Relaxed structures: Bi

In pure Bi, every Bi atom was replaced by Fe, Ag, In or Sb. Each began in the structure of Bi, and the atoms and the lattice relaxed within its symmetry.

Bi (Im-3m), unstable to distortion according to a learned potential, relaxed in PBE (VASP):
{"group": "Im-3m", "cell": {"a": 3.981}, "sites": [["Bi", "2a", 0, 0, 0]]}

Bi (Im-3m), unstable to distortion according to a learned potential, relaxed in r2SCAN+D3(BJ) (VASP):
{"group": "Im-3m", "cell": {"a": 3.931}, "sites": [["Bi", "2a", 0, 0, 0]]}

Sb (Im-3m), unstable to distortion according to a learned potential, relaxed in r2SCAN+D3(BJ) (VASP):
{"group": "Im-3m", "cell": {"a": 3.744}, "sites": [["Sb", "2a", 0, 0, 0]]}
